Crystal record: MgSc2SnN4 (I-42m)

This crystal was built from MgGa2SiN4 (I-42m) by replacing Ga by Sc, then replacing Si by Sn.

We optimised the atoms and lattice with plane-wave r2SCAN in our DFT code, keeping the symmetry. We then ran the hybrid HSE06 (our DFT code) on the result. For comparison we relaxed it with PBEsol (our DFT code).

Computing times, on virtual CPUs of a shared AMD EPYC server
Method | k-points | One run
r2SCAN (our DFT code) | 8×8×8 | 45 s on 1 CPU
PBEsol (our DFT code) | 8×8×8 | 33 s on 1 CPU
r2SCAN+D3(BJ) (our DFT code) | 8×8×8 | 28 s on 1 CPU
TASK (VASP) | 8×8×8 | not given
HSE06 (our DFT code) | 4×4×4 | 49 s on 1 CPU
RS-DDH (our DFT code) | 4×4×4 | 53 s on 1 CPU
RPA@r2SCAN (VASP) | n/a | not given
One run is the wall time to compute the 8-atom cell from scratch, at fixed geometry with those k-points, plus any analysis of its bands, orbitals and charges, which differs between methods. One run of RS-DDH (our DFT code) leaves out the run for its permittivity. The RPA's time for a cell covers about twenty starts of its program, on the primitive cell and several k-meshes, which count as one run.

Property | r2SCAN | HSE06 | PBEsol
Band gap (eV) | 2.47 | 3.17 | 2.00
Formation energy (eV/atom) | −1.150 | n/a | −1.041
Volume per atom (Å³) | 14.25 | n/a | 14.12
Mean static permittivity | 10.6 | n/a | 11.2
Bulk modulus (GPa) | n/a | n/a | 135
Harmonic-mean electron mass (m_e) | 0.352 | n/a | 0.340

In r2SCAN the gap is indirect; the valence edge is mainly N p. Local-orbital optB88-vdW in the program CP2K has no result, as it failed a test of convergence.

At 0 K, r2SCAN finds no imaginary vibration at the zone centre. The RPA's numerical error is about 5 meV per atom in a crystal with a clear gap and 15 in one without, or at times three times that, so it doesn't resolve smaller differences. In RPA@r2SCAN (VASP), at the r2SCAN geometry, this crystal's formation energy from the elements is −1.066 eV/atom.

data_MgSc2SnN4
_symmetry_space_group_name_H-M 'I-42m'
_symmetry_Int_Tables_number 121
_cell_length_a 4.869
_cell_length_b 4.869
_cell_length_c 9.617
_cell_angle_alpha 90
_cell_angle_beta 90
_cell_angle_gamma 90
loop_
_atom_site_label
_atom_site_fract_x
_atom_site_fract_y
_atom_site_fract_z
N1 0.2537 0.2537 0.1257
Mg1 0 0 0
Sn1 0 0 0.5
Sc1 0 0.5 0.25

Mg has 4 N at 2.12 Å; Sc has 4 N at 2.10 Å; Sn has 4 N at 2.08 Å.